Relaxed structures: CsYSnCl6

The amount of Se in CsYSnCl6 was varied, by putting it in place of one Cl atom in cells of 54, 27 and 9 atoms. In each cell the atoms and the lattice relaxed.

CsYSnCl6 (P312), relaxed in r2SCAN (our DFT code):
{"group": "P312", "cell": {"a": 7.242, "c": 7.51}, "sites": [["Cl", "6l", 0.0202, 0.3841, 0.2965], ["Cs", "1a", 0, 0, 0], ["Sn", "1f", "2/3", "1/3", 0.5], ["Y", "1d", "1/3", "2/3", 0.5]]}

CsYSnCl6 (P312), relaxed in optB86b-vdW (VASP) (doubtful: it relaxed to a cell whose proportions differ from the given one's by over 8%):
{"group": "P312", "cell": {"a": 7.268, "c": 6.941}, "sites": [["Cl", "6l", 0.0198, 0.3958, 0.2763], ["Cs", "1a", 0, 0, 0], ["Sn", "1f", "2/3", "1/3", 0.5], ["Y", "1d", "1/3", "2/3", 0.5]]}

CsYSnCl6 (P312), relaxed in TM (VASP):
{"group": "P312", "cell": {"a": 7.173, "c": 7.442}, "sites": [["Cl", "6l", 0.0199, 0.3819, 0.2943], ["Cs", "1a", 0, 0, 0], ["Sn", "1f", "2/3", "1/3", 0.5], ["Y", "1d", "1/3", "2/3", 0.5]]}

CsYSnCl6 (P312), relaxed in HSE06 (our DFT code):
{"group": "P312", "cell": {"a": 7.28, "c": 7.552}, "sites": [["Cl", "6l", 0.0212, 0.3861, 0.2984], ["Cs", "1a", 0, 0, 0], ["Sn", "1f", "2/3", "1/3", 0.5], ["Y", "1d", "1/3", "2/3", 0.5]]}

Se substituting for Cl in CsYSnCl6 (P312), 2.78% Se, spin-polarized, relaxed in r2SCAN (our DFT code) (doubtful: the cells may differ in a second way, such as a distortion that only some of them made, so their differences needn't come from the stated change):
54
Lattice="0.1109 12.3458 0.0998 10.8621 6.2709 0.0195 3.5891 -6.2605 -14.6081" pbc="T T T"
Cs 14.53 11.868 -14.478
Se 13.088 2.67 -13.098
Cl 10.002 -0.118 -12.876
Cl 9.246 3.839 -12.776
Cl 12.841 9.655 -12.508
Cl 3.19 0.056 -12.44
Cl 5.728 2.696 -12.392
Cl 5.871 -2.377 -12.26
Cl 9.395 8.467 -12.236
Cl 6.374 6.225 -12.087
Sn 11.05 2.121 -11.652
Y 3.529 -2.205 -11.003
Y 10.778 10.354 -10.967
Y 7.395 4.089 -10.822
Sn 3.598 2.039 -10.682
Sn 7.295 8.221 -10.509
Cl 12.107 12.428 -9.956
Cl 8.791 2.069 -9.883
Cl 11.987 3.897 -9.831
Cl 8.666 5.854 -9.396
Cl 4.56 8.267 -9.355
Cl 8.723 10.626 -9.418
Cl 4.129 -0.339 -9.155
Cl 11.957 8.752 -9.223
Cl 5.582 3.698 -8.967
Cs 7.187 0.651 -7.247
Cs 11.36 5.85 -7.111
Cs 3.148 5.967 -7.13
Cl 9.041 3.548 -5.371
Cl 6.075 5.744 -5.314
Cl 10.137 8.56 -5.345
Cl 2.315 9.042 -5.314
Cl 5.692 10.537 -5.285
Cl 10.488 12.241 -5.287
Cl 2.544 0.248 -4.368
Cl 5.808 2.046 -4.349
Cl 2.586 3.962 -4.328
Sn 7.323 8.262 -4.32
Sn 10.946 14.458 -3.579
Y 7.179 4.198 -3.55
Y 10.893 10.248 -3.533
Y 3.814 10.312 -3.502
Sn 3.661 2.063 -2.68
Cl 8.433 6.385 -2.695
Cl 8.381 10.126 -2.669
Cl 5.205 8.215 -2.635
Cl 1.899 9.531 -1.808
Cl 11.216 12.276 -1.812
Cl 8.909 15.175 -1.81
Cl 0.885 2.365 -1.695
Cl 5.387 4.292 -1.665
Cl 4.787 11.826 -1.605
Cs 3.329 6.557 0.019
Cs 7.776 12.346 0.076

Se substituting for Cl in CsYSnCl6 (P312), 2.78% Se, spin-polarized, relaxed in PBEsol (our DFT code):
54
Lattice="0.1142 12.2127 0.1077 10.8805 6.2062 -0.0039 3.6292 -6.1997 -14.8535" pbc="T T T"
Cs 11.167 5.926 -14.721
Se 13.04 2.599 -13.047
Cl 5.68 -2.256 -12.706
Cl 9.93 0.016 -12.743
Cl 9.347 3.826 -12.664
Cl 9.674 8.469 -12.649
Cl 13.065 9.928 -12.571
Cl 13.725 6.293 -12.473
Cl 6.303 5.878 -12.388
Cl 6.015 2.227 -12.322
Sn 11.087 2.11 -11.456
Y 3.573 -2.103 -11.156
Sn 7.326 8.137 -11.075
Y 10.895 10.209 -11.132
Y 7.369 3.993 -10.899
Sn 3.672 2.046 -10.814
Cl 11.976 12.236 -9.788
Cl 8.916 2.273 -9.655
Cl 12.293 3.755 -9.65
Cl 8.726 10.161 -9.662
Cl 8.372 6.011 -9.555
Cl 4.976 8.356 -9.573
Cl 12.051 8.562 -9.466
Cl 4.336 -0.242 -9.398
Cl 5.509 3.649 -9.115
Cs 7.224 0.22 -7.472
Cs 3.593 6.067 -7.378
Cs 11.047 5.989 -7.347
Cl 9.242 3.802 -5.37
Cl 9.809 8.511 -5.357
Cl 5.801 10.12 -5.257
Cl 10.158 12.205 -5.27
Cl 6.253 5.93 -5.246
Cl 2.452 8.569 -5.236
Cl 2.662 0.019 -4.986
Cl 5.902 2.235 -5.016
Cl 2.314 3.867 -5.043
Sn 7.352 8.169 -3.907
Y 7.235 4.075 -3.685
Y 10.925 10.207 -3.723
Sn 10.985 14.327 -3.677
Y 3.772 10.156 -3.599
Sn 3.661 2.052 -3.406
Cl 8.346 6.065 -2.377
Cl 8.68 10.071 -2.371
Cl 5.111 8.306 -2.292
Cl 1.143 2.289 -2.084
Cl 0.859 5.94 -2.122
Cl 8.697 14.582 -2.088
Cl 5.231 4.017 -2.012
Cl 1.738 9.768 -1.978
Cl 4.739 11.96 -1.961
Cs 3.525 6.305 0.019
Cs 10.988 18.237 0.097

Se substituting for Cl in CsYSnCl6 (P312), 5.56% Se, spin-polarized, relaxed in r2SCAN (our DFT code) (doubtful: the cells may differ in a second way, such as a distortion that only some of them made, so their differences needn't come from the stated change):
27
Lattice="-3.8078 5.9385 7.5915 -3.8933 -5.8766 7.4952 7.3014 0.0967 7.3514" pbc="T T T"
Cl -2.59 -3.817 5.076
Cl -2.424 3.899 5.098
Cl 4.881 -0.05 5.325
Cl 0.874 2.245 5.321
Cs -0.3 -0.183 7.49
Cs -3.619 5.765 7.795
Cl 2.44 0.14 9.558
Cl 1.717 -3.568 9.728
Cl -1.889 -2.301 9.711
Cl -4.534 0.277 9.662
Cl 1.953 3.917 9.703
Cl -1.338 2.186 10.023
Cl -1.174 5.87 10.27
Sn 3.738 2.188 10.739
Y 3.403 -1.916 10.994
Y -4.074 -1.925 11.15
Sn -3.864 2.197 11.338
Sn -0.303 -3.792 11.562
Y 0.019 3.865 11.58
Cl 4.803 0.036 12.141
Cl 1.646 2.172 12.731
Cl 1.507 -1.783 12.788
Cl -3.171 0.068 12.775
Cl -1.838 3.495 13.369
Cs -0.216 0.375 15.053
Se 1.723 -3.227 16.579
Cl 1.41 3.62 16.737

Se substituting for Cl in CsYSnCl6 (P312), 5.56% Se, spin-polarized, relaxed in PBEsol (our DFT code):
27
Lattice="-3.5631 6.1485 7.5731 -3.7378 -6.0204 7.3794 7.1414 0.2161 7.398" pbc="T T T"
Cl 4.579 -0.006 5.21
Cl -2.513 -3.684 5.262
Cl -2.19 3.743 5.315
Cs -0.137 0.133 7.449
Cs -3.499 6.017 7.588
Cl 2.188 -3.473 9.493
Cl -1.712 -2.091 9.561
Cl 2.552 0.251 9.602
Cl 2.072 4.056 9.688
Cl -4.577 0.221 9.819
Cl -1.279 2.415 9.892
Sn 3.742 2.306 10.907
Sn -0.145 -3.879 11.09
Y -3.792 -1.932 11.148
Y 3.432 -1.789 11.053
Sn -3.633 2.192 11.428
Y 0.025 4.156 11.38
Cl 4.478 0.202 12.472
Cl -2.474 -3.682 12.61
Cl 1.293 -1.915 12.552
Cl 1.513 2.417 12.659
Cl -2.919 -0.077 12.856
Cl -1.924 3.91 13.082
Cs -0.026 0.218 14.914
Se 1.97 -3.293 16.704
Cl 2.014 4.145 17.145
Cl -4.673 0.062 17.248

Se substituting for Cl in CsYSnCl6 (P312), 16.7% Se, spin-polarized, relaxed in r2SCAN (our DFT code):
9
Lattice="7.1726 0.2172 -0.1781 -3.3985 5.8601 0.4107 -0.1865 0.3833 7.7594" pbc="T T T"
Se 5.716 2.717 2.151
Cl 2.442 0.431 2.467
Cl 1.997 4.076 2.472
Sn 3.747 2.35 3.733
Y -0.048 4.106 4.165
Cl 1.451 2.463 5.55
Cl 1.042 6.102 5.65
Cl -2.094 3.776 5.803
Cs 3.685 6.281 7.968

Se substituting for Cl in CsYSnCl6 (P312), 16.7% Se, spin-polarized, relaxed in PBEsol (our DFT code):
9
Lattice="7.0921 0.2202 -0.1454 -3.3561 5.84 0.3872 -0.1528 0.3806 7.5953" pbc="T T T"
Se -1.414 2.541 2.226
Cl 2.425 0.411 2.407
Cl 1.99 4.044 2.399
Sn 3.712 2.35 3.683
Y -0.037 4.103 4.074
Cl 1.491 2.482 5.446
Cl 1.029 6.068 5.568
Cl -2.051 3.702 5.711
Cs -3.412 6.061 7.962

Se substituting for Cl in CsYSnCl6 (P312), 16.7% Se, spin-polarized, relaxed in optB86b-vdW (VASP):
9
Lattice="7.1529 0.2659 -0.1597 -3.3474 5.8344 0.4185 -0.1751 0.4262 7.3414" pbc="T T T"
Se -1.378 2.481 2.126
Cl 1.989 4.117 2.238
Cl 2.375 0.468 2.302
Sn 3.751 2.404 3.555
Y -0.02 4.135 3.946
Cl 1.584 2.617 5.384
Cl 0.971 6.106 5.519
Cl -2.016 3.675 5.613
Cs -3.409 6.098 7.638

Se substituting for Cl in CsYSnCl6 (P312), 16.7% Se, spin-polarized, relaxed in TM (VASP):
9
Lattice="7.1205 0.297 -0.2338 -3.3045 5.6992 0.5135 -0.246 0.4773 7.6755" pbc="T T T"
Se 5.682 2.766 2.078
Cl 2.292 0.554 2.457
Cl 1.965 4.159 2.458
Sn 3.711 2.424 3.684
Y -0.057 4.06 4.163
Cl 1.521 2.461 5.517
Cl 1.085 5.999 5.666
Cl -2.037 3.655 5.857
Cs -3.433 5.993 8.129

Se substituting for Cl in CsYSnCl6 (P312), 16.7% Se, spin-polarized, relaxed in HSE06 (our DFT code):
9
Lattice="7.1671 0.1772 -0.1288 -3.4301 5.9605 0.3596 -0.133 0.3513 7.8018" pbc="T T T"
Se -1.44 2.541 2.341
Cl 2.503 0.37 2.494
Cl 2.008 4.054 2.49
Sn 3.75 2.323 3.773
Y -0.035 4.159 4.177
Cl 1.448 2.501 5.562
Cl 1.015 6.173 5.655
Cl -2.095 3.83 5.783
Cs 3.698 6.316 8.017
